Relaxed structures: InGaAl2N4

Biaxial strain was applied to InGaAl2N4 in the (001) plane. Positive strain is tensile. Indices refer to the conventional cell of the ordered crystal (Pm). The atoms and the rest of the lattice relaxed, so that the only stress is the imposed one.

InGaAl2N4 (Pm), -1% biaxial strain in the (001) plane, relaxed in PBE (VASP):
{"group": "Pm", "cell": {"a": 5.213, "b": 3.214, "c": 5.725, "beta": 90.18}, "sites": [["Al", "1a", 0.0024, 0, 0.9176], ["Al", "1b", 0.4999, 0.5, 0.0767], ["Ga", "1a", 0.4976, 0, 0.5932], ["In", "1b", 0.0009, 0.5, 0.4092], ["N", "1a", 0.128, 0, 0.6159], ["N", "1a", 0.6318, 0, 0.9268], ["N", "1b", 0.1332, 0.5, 0.055], ["N", "1b", 0.5861, 0.5, 0.4056]]}

InGaAl2N4 (Pm), +1% biaxial strain in the (001) plane, relaxed in PBE (VASP):
{"group": "Pm", "cell": {"a": 5.319, "b": 3.278, "c": 5.65, "beta": 90.18}, "sites": [["Al", "1a", 0.0026, 0, 0.9183], ["Al", "1b", 0.4989, 0.5, 0.0762], ["Ga", "1a", 0.4954, 0, 0.5917], ["In", "1b", 0.9977, 0.5, 0.4118], ["N", "1a", 0.1297, 0, 0.6123], ["N", "1a", 0.6333, 0, 0.9288], ["N", "1b", 0.1347, 0.5, 0.0527], ["N", "1b", 0.5877, 0.5, 0.4083]]}

InGaAl2N4 (Pm), +2% biaxial strain in the (001) plane, relaxed in PBE (VASP):
{"group": "Pm", "cell": {"a": 5.371, "b": 3.311, "c": 5.615, "beta": 90.19}, "sites": [["Al", "1a", 0.0028, 0, 0.9186], ["Al", "1b", 0.4986, 0.5, 0.076], ["Ga", "1a", 0.4945, 0, 0.591], ["In", "1b", 0.9962, 0.5, 0.413], ["N", "1a", 0.1304, 0, 0.6105], ["N", "1a", 0.6338, 0, 0.9296], ["N", "1b", 0.1352, 0.5, 0.0516], ["N", "1b", 0.5884, 0.5, 0.4096]]}

InGaAl2N4 (Pm), +2% biaxial strain in the (001) plane, other dimensions held, relaxed in PBE (VASP):
{"group": "Pm", "cell": {"a": 5.371, "b": 3.311, "c": 5.687, "beta": 90.18}, "sites": [["Al", "1a", 0.0029, 0, 0.9181], ["Al", "1b", 0.4988, 0.5, 0.0763], ["Ga", "1a", 0.4948, 0, 0.5912], ["In", "1b", 0.9977, 0.5, 0.4125], ["N", "1a", 0.1297, 0, 0.6119], ["N", "1a", 0.6332, 0, 0.9287], ["N", "1b", 0.1346, 0.5, 0.0528], ["N", "1b", 0.5883, 0.5, 0.4085]]}
